Relaxed structures: CClN

Hydrostatic pressure was applied to CClN. The atoms and the lattice relaxed at each pressure.

CClN (I4mm), relaxed in r2SCAN+D3(BJ) (our DFT code):
{"group": "I4mm", "cell": {"a": 4.985, "c": 5.645}, "sites": [["C", "2a", 0, 0, 0.036], ["Cl", "2a", 0, 0, 0.7505], ["N", "2a", 0, 0, 0.2412]]}

CClN (I4mm), relaxed in vdW-DF3-opt1 (Quantum ESPRESSO):
{"group": "I4mm", "cell": {"a": 4.851, "c": 5.577}, "sites": [["C", "2a", 0, 0, 0.0361], ["Cl", "2a", 0, 0, 0.7456], ["N", "2a", 0, 0, 0.246]]}

CClN (I4mm), relaxed in BLYP+D3 (SIESTA) (doubtful: it relaxed to a cell whose proportions differ from the given one's by over 8%):
{"group": "I4mm", "cell": {"a": 4.784, "c": 5.715}, "sites": [["C", "2a", 0, 0, 0.036], ["Cl", "2a", 0, 0, 0.7456], ["N", "2a", 0, 0, 0.2461]]}

CClN (I4mm), at 1.5 GPa, relaxed in HSE06+D3 (VASP):
{"group": "I4mm", "cell": {"a": 4.738, "c": 5.549}, "sites": [["C", "2a", 0, 0, 0.0359], ["Cl", "2a", 0, 0, 0.7476], ["N", "2a", 0, 0, 0.2442]]}

CClN (I4mm), at 1.5 GPa, relaxed in rVV10 (our DFT code):
{"group": "I4mm", "cell": {"a": 4.62, "c": 5.537}, "sites": [["C", "2a", 0, 0, 0.0367], ["Cl", "2a", 0, 0, 0.7437], ["N", "2a", 0, 0, 0.2473]]}

CClN (I4mm), at 1.5 GPa, relaxed in r2SCAN+D3(BJ) (our DFT code):
{"group": "I4mm", "cell": {"a": 4.652, "c": 5.545}, "sites": [["C", "2a", 0, 0, 0.0362], ["Cl", "2a", 0, 0, 0.7465], ["N", "2a", 0, 0, 0.2449]]}

CClN (I4mm), at 1.5 GPa, relaxed in vdW-DF3-opt1 (Quantum ESPRESSO):
{"group": "I4mm", "cell": {"a": 4.582, "c": 5.497}, "sites": [["C", "2a", 0, 0, 0.0362], ["Cl", "2a", 0, 0, 0.7424], ["N", "2a", 0, 0, 0.2491]]}

CClN (I4mm), at 1.5 GPa, relaxed in BLYP+D3 (SIESTA):
{"group": "I4mm", "cell": {"a": 4.609, "c": 5.628}, "sites": [["C", "2a", 0, 0, 0.0362], ["Cl", "2a", 0, 0, 0.7423], ["N", "2a", 0, 0, 0.2492]]}

CClN (I4mm), at 3 GPa, relaxed in HSE06+D3 (VASP):
{"group": "I4mm", "cell": {"a": 4.561, "c": 5.486}, "sites": [["C", "2a", 0, 0, 0.036], ["Cl", "2a", 0, 0, 0.7451], ["N", "2a", 0, 0, 0.2466]]}

CClN (I4mm), at 3 GPa, relaxed in rVV10 (our DFT code):
{"group": "I4mm", "cell": {"a": 4.479, "c": 5.484}, "sites": [["C", "2a", 0, 0, 0.0368], ["Cl", "2a", 0, 0, 0.7416], ["N", "2a", 0, 0, 0.2493]]}

CClN (I4mm), at 3 GPa, relaxed in r2SCAN+D3(BJ) (our DFT code):
{"group": "I4mm", "cell": {"a": 4.498, "c": 5.484}, "sites": [["C", "2a", 0, 0, 0.0363], ["Cl", "2a", 0, 0, 0.7441], ["N", "2a", 0, 0, 0.2472]]}

CClN (I4mm), at 3 GPa, relaxed in vdW-DF3-opt1 (Quantum ESPRESSO):
{"group": "I4mm", "cell": {"a": 4.442, "c": 5.444}, "sites": [["C", "2a", 0, 0, 0.0363], ["Cl", "2a", 0, 0, 0.7403], ["N", "2a", 0, 0, 0.2511]]}

CClN (I4mm), at 3 GPa, relaxed in BLYP+D3 (SIESTA):
{"group": "I4mm", "cell": {"a": 4.503, "c": 5.563}, "sites": [["C", "2a", 0, 0, 0.0363], ["Cl", "2a", 0, 0, 0.7398], ["N", "2a", 0, 0, 0.2516]]}

CClN (I4mm), at 4.5 GPa, relaxed in HSE06+D3 (VASP):
{"group": "I4mm", "cell": {"a": 4.444, "c": 5.437}, "sites": [["C", "2a", 0, 0, 0.0361], ["Cl", "2a", 0, 0, 0.7432], ["N", "2a", 0, 0, 0.2484]]}

CClN (I4mm), at 4.5 GPa, relaxed in rVV10 (our DFT code):
{"group": "I4mm", "cell": {"a": 4.382, "c": 5.443}, "sites": [["C", "2a", 0, 0, 0.0368], ["Cl", "2a", 0, 0, 0.7401], ["N", "2a", 0, 0, 0.2508]]}

CClN (I4mm), at 4.5 GPa, relaxed in r2SCAN+D3(BJ) (our DFT code):
{"group": "I4mm", "cell": {"a": 4.394, "c": 5.437}, "sites": [["C", "2a", 0, 0, 0.0364], ["Cl", "2a", 0, 0, 0.7423], ["N", "2a", 0, 0, 0.249]]}

CClN (I4mm), at 4.5 GPa, relaxed in vdW-DF3-opt1 (Quantum ESPRESSO):
{"group": "I4mm", "cell": {"a": 4.346, "c": 5.403}, "sites": [["C", "2a", 0, 0, 0.0363], ["Cl", "2a", 0, 0, 0.7387], ["N", "2a", 0, 0, 0.2526]]}

CClN (I4mm), at 4.5 GPa, relaxed in BLYP+D3 (SIESTA):
{"group": "I4mm", "cell": {"a": 4.421, "c": 5.515}, "sites": [["C", "2a", 0, 0, 0.0364], ["Cl", "2a", 0, 0, 0.738], ["N", "2a", 0, 0, 0.2533]]}
